Hexagonal Rb3CrGe2O7 from first principles

The starting structure is that of K3ScSi2O7 (P63/mmc), with Sc replaced by Cr, K replaced by Rb, and Si replaced by Ge.

Method
VASP relaxed the atoms and the lattice in PBE+U, with PBE PAW potentials (O, Cr_pv, Ge_d, Rb_sv), a 520 eV cutoff, Gaussian smearing of 0.05 eV, U = 3.7 eV on Cr d and 5×5×2 k-points along the computed cell's own vectors. r2SCAN was run once at that geometry, with no U, from the same starting spins. Its potential for Cr has the 3p shell in the core. The spins are collinear and spin–orbit coupling is left out, so no moment has an orbital part. An atom's moment is the part within a sphere round it, so the atoms' moments needn't add up to the cell's. In a test, such moments on V to Ni lay typically 0.2 to 0.4 μB from measured ordered moments. In a test, a search of spin orders like the one below ended with antiparallel spins for three in four known antiferromagnets, and with parallel ones for seven in eight ferromagnets.

Computing times, on virtual CPUs of a shared server
Method | k-points | Work | Runs | Total CPU time
PBE+U (VASP) | 5×5×2 | 1 cell of 26 atoms, relaxed | 4 | 2.1 h
r2SCAN (VASP) | 5×5×2 | 1 cell of 26 atoms, fixed geometry | 1 | 1.8 h
A total includes any relaxation, mostly from another method's geometry, and further runs for band edges, spin states, other properties or references, whose cells and meshes can differ.

The PBE+U formation energy is against the pure elements, each relaxed by the same method but with no U on Cr. It includes the fitted corrections of Wang et al. (2021) that the Materials Project uses: −0.687 eV for each O and −1.999 eV for each Cr. In a test on known compounds, such values lay typically 0.05 eV per atom from measured enthalpies, and over 0.18 in one case of ten. It doesn't show whether the crystal is stable against other compounds.

Results
Net spin moment of the 26-atom cell: PBE+U gives 6.00 μB, r2SCAN gives 6.00 μB
Formation energy: PBE+U gives −2.068 eV/atom
Volume: PBE+U gives 16.00 Å³ per atom

In PBE+U the state given has parallel spins, and a gap at the computed k-points. Its spins started with sizes of 4 μB on Cr. The crystal was first relaxed from a start with parallel spins, and one other pattern of signs was then tried at that geometry. The first state is the one given. The other had antiparallel spins that cancel, and lay within 1 meV per atom of Cr of it, above or below. So small a difference leaves the true order open. The relaxation kept the symmetry of the atoms and their starting spins. Any distortions of under 0.02 Å were then averaged out.

Structure
The crystal is hexagonal, P63/mmc (No. 194), with a = 5.817 Å, c = 14.195 Å. These and the sites are of the conventional cell, and the computed one has 26 atoms.

Element | Site | Position | Spin moment in PBE+U (μB) | Spin moment in r2SCAN (μB)
O | 12k | 0.3298, 0.1649, 0.0874 | 0.00 | 0.01
O | 2d | 2/3, 1/3, 1/4 | −0.01 | −0.01
Cr | 2a | 0, 0, 0 | 2.91 | 2.86
Ge | 4f | 2/3, 1/3, 0.1211 | 0.00 | 0.00
Rb | 4f | 1/3, 2/3, 0.1043 | 0.00 | 0.00
Rb | 2b | 0, 0, 1/4 | 0.00 | 0.00